Relaxed structures: Bi4Sb2Te9

In a sheet of Bi4Sb2Te9, one Sb atom in 4 was replaced by Ti or Pb. All runs used one cell of 30 atoms, in which the atoms and the in-plane lattice relaxed.

A sheet of Bi4Sb2Te9, relaxed in PBEsol:
30
Lattice="-2.1681 -11.2045 0 8.625 0.0091 0 0 0 20.6392" pbc="T T F"
Te 2.148 -4.98 6.552
Te 6.461 -4.975 6.552
Te -0.002 -1.148 6.598
Te 4.31 -1.143 6.598
Te -0.014 -8.804 6.668
Te 4.299 -8.799 6.668
Bi -0.005 -6.221 8.298
Bi 4.308 -6.216 8.298
Bi 2.156 -2.47 8.284
Bi 6.468 -2.466 8.284
Sb 2.147 -9.975 8.351
Sb 6.46 -9.971 8.351
Te 2.148 -7.481 10.322
Te 6.46 -7.477 10.322
Te -0.003 -3.719 10.318
Te 4.309 -3.714 10.318
Te 2.156 0.002 10.32
Te 6.469 0.007 10.32
Bi 2.149 -4.979 12.342
Bi 6.462 -4.975 12.342
Sb -0.003 -1.225 12.288
Sb 4.31 -1.22 12.288
Bi -0.012 -8.73 12.355
Bi 4.301 -8.725 12.355
Te 2.146 -10.052 14.041
Te 6.459 -10.047 14.041
Te 2.158 -2.396 13.971
Te 6.471 -2.392 13.971
Te -0.004 -6.22 14.087
Te 4.308 -6.215 14.087

Ti substituting for Sb in a sheet of Bi4Sb2Te9, 1 in 4, spin-polarized, relaxed in PBEsol:
30
Lattice="-2.1709 -11.148 0 8.6465 0.0071 0 0 0 20.6392" pbc="T T F"
Te 2.149 -4.976 6.541
Te 6.48 -4.974 6.552
Te -0.003 -1.145 6.583
Te 4.327 -0.916 6.794
Te 0.189 -8.891 6.891
Te 4.111 -8.904 6.888
Bi 2.179 -2.457 8.24
Sb 6.484 -9.932 8.332
Bi -0.008 -6.213 8.286
Bi 4.318 -6.219 8.267
Bi 6.47 -2.447 8.255
Ti 2.152 -9.916 8.608
Te 0.111 -11.079 10.214
Te 4.202 -11.07 10.223
Te 2.153 -7.579 10.236
Te 6.471 -7.452 10.322
Te 0.002 -3.691 10.295
Te 4.317 -3.701 10.29
Sb 4.334 -1.18 12.197
Bi -0.011 -8.68 12.35
Bi 6.484 -4.95 12.272
Bi 2.153 -4.941 12.303
Sb -0.008 -1.229 12.301
Bi 4.311 -8.666 12.364
Te 2.169 -2.376 13.905
Te 6.491 -2.349 13.912
Te 2.143 -10.011 14.03
Te 6.477 -9.987 14.033
Te -0.002 -6.171 14.049
Te 4.32 -6.159 14.056

Pb substituting for Sb in a sheet of Bi4Sb2Te9, 1 in 4, relaxed in PBEsol:
30
Lattice="-2.1632 -11.1918 0 8.6622 -0.0018 0 0 0 20.6392" pbc="T T F"
Te 4.333 -1.323 6.516
Te -0.103 -8.754 6.633
Te 4.426 -8.768 6.643
Te 2.156 -5.013 6.577
Te 6.505 -5.006 6.591
Te 0.007 -1.153 6.585
Pb 2.158 -10.032 8.321
Sb 6.503 -9.949 8.305
Bi -0.002 -6.235 8.333
Bi 4.338 -6.242 8.32
Bi 2.178 -2.493 8.256
Bi 6.494 -2.48 8.259
Te 6.493 -7.48 10.344
Te -0.001 -3.706 10.335
Te 4.336 -3.696 10.315
Te 6.559 -0.011 10.347
Te 2.167 -7.456 10.372
Te 2.102 -0.012 10.365
Sb 4.336 -1.174 12.231
Bi 2.173 -4.956 12.323
Bi 6.488 -4.958 12.332
Sb 0.007 -1.237 12.346
Bi -0.005 -8.703 12.381
Bi 4.33 -8.718 12.372
Te 2.165 -10.046 14.041
Te 6.431 -2.365 13.962
Te 2.243 -2.349 13.96
Te 6.495 -10.028 14.064
Te 0.009 -6.158 14.078
Te 4.329 -6.211 14.08
